Relaxed structures: LuTaN2F2

In LuTaN2F2, every Ta atom was replaced by V, Nb or Sb. Each began in the structure of LuTaN2F2, and the atoms and the lattice relaxed within its symmetry.

LuTaN2F2 (P-4m2), unstable to distortion according to a learned potential, relaxed in PBE (Quantum ESPRESSO) (doubtful):
{"group": "P-4m2", "cell": {"a": 3.619, "c": 5.524}, "sites": [["F", "2g", 0, 0.5, 0.3209], ["Lu", "1c", 0.5, 0.5, 0.5], ["N", "2g", 0, 0.5, 0.8285], ["Ta", "1a", 0, 0, 0]]}

LuVN2F2 (P-4m2), held on the lattice of LuTaN2F2, relaxed in PBE (Quantum ESPRESSO) (doubtful):
{"group": "P-4m2", "cell": {"a": 3.619, "c": 5.524}, "sites": [["F", "2g", 0, 0.5, 0.3357], ["Lu", "1c", 0.5, 0.5, 0.5], ["N", "2g", 0, 0.5, 0.8537], ["V", "1a", 0, 0, 0]]}
